Computed properties of TaMnAl10 (P312)

The starting structure is that of WAl5 (P6_322), with W replaced by equal parts of Ta and Mn in one ordered arrangement.

How was it computed?
PBEsol: plane-wave DFT (GPAW), gave the structure
PET-OMat-S: machine-learned potential, relaxed for itself

Computing times, on virtual CPUs of a shared server
Method | k-points | One run
PBEsol (GPAW) | 8×8×4 | 1.9 min on 4 CPUs
SCAN (VASP) | 8×8×4 | not given
PET-OMat-S | n/a | under 1 s on 1 CPU
One run is the wall time to compute the 12-atom cell from scratch, at fixed geometry with those k-points, plus any analysis of its bands, orbitals and charges, which differs between methods.

The density of states is a broadened average over interpolated bands, and can be 20% or more from the value at the Fermi level itself. The properties listed below are for a state with no moment on Mn. The formation energy's elemental references include antiferromagnetic fcc Mn.

Where are the atoms?
The crystal is trigonal, P312 (No. 149), with a = 4.880 Å, c = 8.785 Å. Its sites are Al 1b (0, 0, 1/2), 1a (0, 0, 0), 1d (1/3, 2/3, 1/2), 1e (2/3, 1/3, 0), 6l (0.0086, 0.3440, 0.244); Mn 1c (1/3, 2/3, 0); Ta 1f (2/3, 1/3, 1/2).

What does the calculation predict?
Property | Method and value
Formation energy (eV/atom) | PBEsol gives −0.155, PET-OMat-S gives −0.145
Volume per atom (Å³) | PBEsol gives 15.10, PET-OMat-S gives 15.37
Bulk modulus (GPa) | PET-OMat-S gives 106
Density of states within 0.4 eV of E_F (states/eV per atom) | PBEsol gives 0.28

It has no band gap in PBEsol.

What is known of its stability?
At 0 K, PET-OMat-S finds no imaginary vibration in a supercell of 48 atoms.